Magnetic moments of Na5Fe2Cr5O12 (C2)

The starting structure is that of Li5Fe2Ni5O12 (C2), with Ni replaced by Cr, and Li replaced by Na.

Method
VASP relaxed the atoms and the lattice in PBE+U, with PBE PAW potentials (O, Na_pv, Cr_pv, Fe_pv), a 520 eV cutoff, Gaussian smearing of 0.05 eV, U = 3.7 eV on Cr d, U = 5.3 eV on Fe d and 5×5×2 k-points along the computed cell's own vectors. r2SCAN was run once at that geometry, with no U, from the same starting spins. Its potential for Cr has the 3p shell in the core. The spins are collinear and spin–orbit coupling is left out, so no moment has an orbital part. An atom's moment is the part within a sphere round it, so the atoms' moments needn't add up to the cell's. In a test, such moments on V to Ni lay typically 0.2 to 0.4 μB from measured ordered moments. In a test, a search of spin orders like the one below ended with antiparallel spins for three in four known antiferromagnets, and with parallel ones for seven in eight ferromagnets.

Computing times, on virtual CPUs of a shared server
Method | k-points | Work | Runs | Total CPU time
PBE+U (VASP) | 5×5×2 | 1 cell of 24 atoms, relaxed | 6 | 7.4 h
r2SCAN (VASP) | 5×5×2 | 1 cell of 24 atoms, fixed geometry | 1 | 60 min
A total includes any relaxation, mostly from another method's geometry, and further runs for band edges, spin states, other properties or references, whose cells and meshes can differ.

The PBE+U formation energy is against the pure elements, each relaxed by the same method but with no U on Cr or Fe. It includes the fitted corrections of Wang et al. (2021) that the Materials Project uses: −0.687 eV for each O, −1.999 eV for each Cr and −2.256 eV for each Fe. In a test on known compounds, such values lay typically 0.05 eV per atom from measured enthalpies, and over 0.18 in one case of ten. It doesn't show whether the crystal is stable against other compounds.

Structure
The crystal is monoclinic, C2 (No. 5), with a = 5.505 Å, b = 9.235 Å, c = 10.174 Å, β = 99.5°. These and the sites are of the conventional cell, and the computed one has 24 atoms.

Element | Site | Position | Spin moment in PBE+U (μB) | Spin moment in r2SCAN (μB)
O | 4c | 0.3385, 0.3941, 0.1192 | 0.02 | 0.05
O | 4c | 0.0791, 0.7510, 0.3837 | −0.03 | −0.04
O | 4c | 0.3799, 0.0949, 0.1259 | 0.03 | 0.07
O | 4c | 0.1510, 0.4147, 0.3952 | −0.04 | −0.06
O | 4c | 0.0805, 0.2641, 0.8717 | 0.02 | 0.04
O | 4c | 0.1494, 0.0885, 0.3927 | −0.03 | −0.05
Na | 4c | 0.2409, 0.0875, 0.7525 | 0.00 | 0.00
Na | 4c | 0.2428, 0.9170, 0.2480 | 0.00 | 0.00
Na | 2a | 0, 0.0732, 0 | 0.00 | 0.00
Cr | 2b | 0, 0.9167, 1/2 | 2.95 | 2.90
Cr | 4c | 0.2474, 0.2461, 0.2419 | 2.95 | 2.86
Cr | 2b | 0, 0.5847, 1/2 | −2.94 | −2.85
Cr | 2a | 0, 0.4129, 0 | −2.94 | −2.87
Fe | 2a | 0, 0.7451, 0 | 3.71 | 3.60
Fe | 2b | 0, 0.2517, 1/2 | −3.72 | −3.61

Results
Net spin moment of the 24-atom cell: PBE+U gives 3.00 μB, r2SCAN gives 3.09 μB
Formation energy: PBE+U gives −2.011 eV/atom
Volume: PBE+U gives 10.63 Å³ per atom

In PBE+U the state given has antiparallel spins that don't cancel, and a gap at the computed k-points. Its spins started with sizes of 4 μB on Cr and 5 μB on Fe. The crystal was first relaxed from a start with parallel spins, and two other patterns of signs were then tried at that geometry. The lower lay 2 meV per atom of Cr or Fe below the first state, so it was relaxed in its turn and is the one given. The first had parallel spins, with a net moment of 23.00 μB for this cell. So small a difference leaves the true order open. The relaxation kept the symmetry of the atoms and their starting spins. Any distortions of under 0.02 Å were then averaged out.